Relaxed structures: In13ReSe14

A second Re atom was put on In sites at different distances from the first, in Re-doped InSe. All runs used one cell of 28 atoms, in which the atoms and the lattice relaxed.

In13ReSe14 (R3), relaxed in r2SCAN+rVV10:
{"group": "R3", "cell": {"a": 10.585, "c": 25.174}, "sites": [["In", "3a", 0, 0, 0.2698], ["In", "9b", 0.0446, 0.809, 0.8447], ["In", "9b", 0.0479, 0.8103, 0.9551], ["In", "9b", 0.144, 0.4289, 0.2891], ["In", "9b", 0.1479, 0.4317, 0.1787], ["Re", "3a", 0, 0, 0.1631], ["Se", "3a", 0, 0, 0.006], ["Se", "3a", 0, 0, 0.7919], ["Se", "9b", 0.0494, 0.8098, 0.673], ["Se", "9b", 0.0506, 0.8115, 0.4593], ["Se", "9b", 0.1504, 0.4393, 0.7951], ["Se", "9b", 0.1524, 0.4404, 0.9997]]}

In13ReSe14 (R3), relaxed in rVV10:
{"group": "R3", "cell": {"a": 10.846, "c": 25.014}, "sites": [["In", "3a", 0, 0, 0.7313], ["In", "9b", 0.0485, 0.2379, 0.3754], ["In", "9b", 0.0496, 0.2346, 0.4888], ["In", "9b", 0.1418, 0.711, 0.8232], ["In", "9b", 0.1431, 0.7151, 0.71], ["Re", "3a", 0, 0, 0.8404], ["Se", "3a", 0, 0, 0.2103], ["Se", "3a", 0, 0, 0.9922], ["Se", "9b", 0.0435, 0.2252, 0.8743], ["Se", "9b", 0.0449, 0.2244, 0.6651], ["Se", "9b", 0.1431, 0.7164, 0.9906], ["Se", "9b", 0.1454, 0.7173, 0.2097]]}

In6ReSe7 (R3), close pair, spin-polarized, relaxed in r2SCAN+rVV10:
{"group": "R3", "cell": {"a": 10.636, "c": 24.818}, "sites": [["In", "9b", 0.0339, 0.805, 0.1283], ["In", "9b", 0.0345, 0.8072, 0.2394], ["In", "9b", 0.1532, 0.4383, 0.4616], ["In", "9b", 0.1536, 0.437, 0.5729], ["Re", "3a", 0, 0, 0.4712], ["Re", "3a", 0, 0, 0.5631], ["Se", "3a", 0, 0, 0.0742], ["Se", "3a", 0, 0, 0.2949], ["Se", "9b", 0.0495, 0.8119, 0.7398], ["Se", "9b", 0.052, 0.8121, 0.9607], ["Se", "9b", 0.1531, 0.44, 0.092], ["Se", "9b", 0.1538, 0.4402, 0.2758]]}

In6ReSe7 (R3), close pair, spin-polarized, relaxed in rVV10:
{"group": "R3", "cell": {"a": 10.887, "c": 24.653}, "sites": [["In", "9b", 0.0356, 0.8052, 0.1271], ["In", "9b", 0.0364, 0.8079, 0.241], ["In", "9b", 0.1528, 0.4376, 0.46], ["In", "9b", 0.1532, 0.436, 0.5742], ["Re", "3a", 0, 0, 0.4698], ["Re", "3a", 0, 0, 0.564], ["Se", "3a", 0, 0, 0.0723], ["Se", "3a", 0, 0, 0.2975], ["Se", "9b", 0.0498, 0.8114, 0.7373], ["Se", "9b", 0.0528, 0.8124, 0.963], ["Se", "9b", 0.1549, 0.4428, 0.0895], ["Se", "9b", 0.156, 0.4437, 0.2782]]}

In6ReSe7 (P1), middle pair, relaxed in r2SCAN+rVV10:
28
Lattice="-4.0067 -4.623 -8.2886 -2.0715 5.8052 -8.2714 5.9455 -1.2 -8.235" pbc="T T T"
Re -0.175 -2.262 -19.622
In -2.079 1.242 -19.197
In 1.862 1.166 -19.18
In -0.118 -2.308 -16.936
In 1.891 1.148 -16.412
In -2.095 1.154 -16.423
Se 0.025 -4.578 -15.473
Se -1.972 -1.216 -15.289
Se 1.8 -1.241 -15.347
Se -4.214 2.254 -15.343
Se 3.888 2.383 -15.258
Se -0.109 2.291 -15.101
Se 2.013 -3.444 -12.273
Se 0.073 -0.002 -12.299
Se -2.13 -3.502 -12.204
Se -4.127 -0.033 -12.191
Se -1.936 3.485 -12.204
Se 1.982 3.555 -12.249
Se 4.107 0.073 -11.424
In -2.001 -1.121 -11.011
In 0.059 2.225 -10.885
In 1.752 -1.31 -10.777
In -2.067 -1.186 -8.223
In -0.054 2.3 -8.116
In 1.9 -1.173 -8.013
Se -0.149 -0.005 -6.826
Re 0.008 -0.104 -3.069
In -0.016 -0.043 -0.38

In6ReSe7 (P1), middle pair, relaxed in rVV10:
28
Lattice="-4.1382 -4.7593 -8.2141 -2.1364 5.9437 -8.1803 6.0928 -1.2343 -8.1386" pbc="T T T"
Re -0.212 -2.347 -19.501
In -2.162 1.245 -19.011
In 1.879 1.166 -18.991
In -0.144 -2.39 -16.767
In -2.178 1.158 -16.183
In 1.917 1.155 -16.168
Se 0.012 -4.715 -15.266
Se -2.038 -1.285 -15.062
Se 1.813 -1.305 -15.121
Se -4.376 2.264 -15.125
Se 3.966 2.443 -15.026
Se -0.138 2.346 -14.858
Se -2.21 -3.622 -12.152
Se 2.047 -3.555 -12.201
Se 0.069 -0.005 -12.227
Se -4.282 -0.066 -12.133
Se -2.026 3.596 -12.124
Se 2.021 3.62 -12.144
Se 4.184 0.074 -11.399
In -2.07 -1.163 -10.949
In 0.011 2.27 -10.779
In 1.773 -1.367 -10.684
In -2.144 -1.247 -8.095
In -0.061 2.358 -7.956
In 1.96 -1.193 -7.863
Se -0.172 -0.02 -6.674
Re -0.004 -0.075 -3.144
In -0.012 -0.045 -0.406

In6ReSe7 (P1), far pair, relaxed in r2SCAN+rVV10:
28
Lattice="-3.983 -4.5906 -8.3432 -1.9853 5.7486 -8.3521 5.9666 -1.1368 -8.3453" pbc="T T T"
Re -0.005 0.027 -24.664
Re 0.011 -2.286 -19.825
In -1.963 1.196 -19.412
In 1.982 1.194 -19.436
In 0.038 -2.265 -17.16
In 1.968 1.178 -16.664
In -1.967 1.121 -16.643
Se 0.092 -4.537 -15.54
Se -1.868 -1.248 -15.512
Se 1.898 -1.173 -15.503
Se -4.063 2.243 -15.385
Se 3.986 2.437 -15.392
Se -0.012 2.329 -15.333
Se 1.986 -3.405 -12.402
Se -4.036 -0.042 -12.362
Se -0.035 0.015 -12.428
Se 2.083 3.41 -12.354
Se -2.072 -3.529 -12.263
Se -2.003 3.575 -12.287
Se 4.054 0.063 -12.231
In -1.962 -1.185 -11.08
In 1.933 -1.12 -11.078
In -0.039 2.294 -11.098
In -1.983 -1.132 -8.307
In 1.939 -1.143 -8.307
In 0.013 2.289 -8.326
Se -0.024 0.019 -6.962
In 0.025 -0.006 -2.291

In6ReSe7 (P1), far pair, relaxed in rVV10:
28
Lattice="-4.0862 -4.7388 -8.2905 -2.0307 5.8988 -8.2828 6.1328 -1.1818 -8.2936" pbc="T T T"
Re -0.002 0.012 -24.447
Re 0.037 -2.385 -19.814
In -2.003 1.195 -19.293
In 2.056 1.213 -19.323
In 0.047 -2.366 -17.099
In -2.004 1.11 -16.465
In 2.042 1.179 -16.491
Se 0.12 -4.692 -15.4
Se -1.885 -1.339 -15.366
Se 1.933 -1.255 -15.367
Se -4.196 2.247 -15.205
Se 4.114 2.552 -15.237
Se 0.007 2.358 -15.141
Se 2.043 -3.51 -12.365
Se -0.034 -0.004 -12.398
Se -4.136 -0.066 -12.327
Se 2.171 3.479 -12.33
Se -2.05 3.665 -12.255
Se -2.118 -3.655 -12.24
Se 4.173 0.077 -12.225
In -1.986 -1.263 -11.027
In 1.993 -1.163 -11.031
In -0.041 2.341 -11.048
In -2.038 -1.181 -8.192
In 1.981 -1.202 -8.194
In 0.023 2.332 -8.213
Se -0.032 0.001 -6.821
In 0.028 -0.011 -2.295
